Crystal record: FeZrTiO5 (Cmc21)

FeZrTiO5 was built from FeTi2O5 (Cmcm) by replacing 50% of the Ti by Zr in an ordered pattern.

How was it computed?
We optimised the atoms and lattice with plane-wave r2SCAN in our DFT code, keeping the symmetry. For comparison we relaxed it with the hybrid HSE06 (our DFT code) and PBEsol (our DFT code).

Computing times, on virtual CPUs of a shared AMD EPYC server
Method | k-points | One run
r2SCAN (our DFT code) | 7×7×3 | 2 min on 2 CPUs
PBEsol (our DFT code) | 7×7×3 | 2.1 min on 1 CPU
r2SCAN+rVV10 (our DFT code) | 7×7×3 | 2 min on 1 CPU
HSE03 (our DFT code) | 4×4×2 | 1.8 min on 2 CPUs
HSE06 (our DFT code) | 4×4×2 | 2.5 min on 2 CPUs
PBEsol+DMFT (w2dynamics) | 10×10×4 | not given
One run is the wall time to compute the 16-atom cell from scratch, at fixed geometry with those k-points, plus any analysis of its bands, orbitals and charges, which differs between methods. Semilocal runs correct the energies, forces and stresses of HSE03 (our DFT code) and HSE06 (our DFT code) for a coarse k-mesh, and a single run's time leaves them out. DMFT's k-points and times are for primitive cells, which can have fewer atoms, and one run covers its bands and all the iterations of its loop.

The HSE06 k-mesh is coarse, which can put its gap about 0.05 eV off. Bulk FeZrTiO5 was computed with parallel spins. At its relaxed geometry under PBEsol, one antiparallel start ends within 15 meV per magnetic atom, so the true order is left open.

Where are the atoms?
data_FeZrTiO5
_symmetry_space_group_name_H-M 'Cmc21'
_symmetry_Int_Tables_number 36
_cell_length_a 3.901
_cell_length_b 10.052
_cell_length_c 10.248
_cell_angle_alpha 90
_cell_angle_beta 90
_cell_angle_gamma 90
loop_
_atom_site_label
_atom_site_fract_x
_atom_site_fract_y
_atom_site_fract_z
O1 0 0.2199 0.2432
O2 0 0.06 0.889
O3 0 0.0335 0.6167
O4 0 0.6886 0.4427
O5 0 0.6901 0.0659
Zr1 0 0.1337 0.4308
Ti1 0 0.1403 0.0676
Fe1 0 0.1877 0.7442

What does the calculation predict?
Property | r2SCAN | HSE06 | PBEsol
Band gap (eV) | 0.66 | 2.45 | 0.06
Formation energy (eV/atom) | −2.928 | −2.925 | −2.648
Spin moment per atom (μB) | 0.50 | 0.50 | 0.50
Volume per atom (Å³) | 12.56 | 12.55 | 12.36
Bulk modulus (GPa) | 172 | n/a | 166
Shear modulus (GPa) | 55 | n/a | 50

In r2SCAN the valence edge is mainly Fe d. Local-orbital LDA in the program CP2K has no result, as it didn't converge within the allowed steps. Dynamical mean-field theory (PBEsol+DMFT in w2dynamics; U = 7.2 eV and J = 0.82 eV on Fe d; U = 4.6 eV and J = 0.57 eV on Ti d; a static U of 8 eV on O p) describes the paramagnet at 600 K. Such results depend on U and J, and a gap is typically 0.6 eV off. The paramagnet is an insulator, whose states are 93% Ti and Fe d just below the gap and 87% just above. It has a gap of about 1.9 eV and unscreened d moments of up to 3.8 μB.

What is known of its stability?
At 0 K, PBEsol finds no imaginary vibration at the zone centre. Its r2SCAN energy of mixing from FeTi2O5 and FeZr2O5 in the Cmcm structure is +12 meV/atom.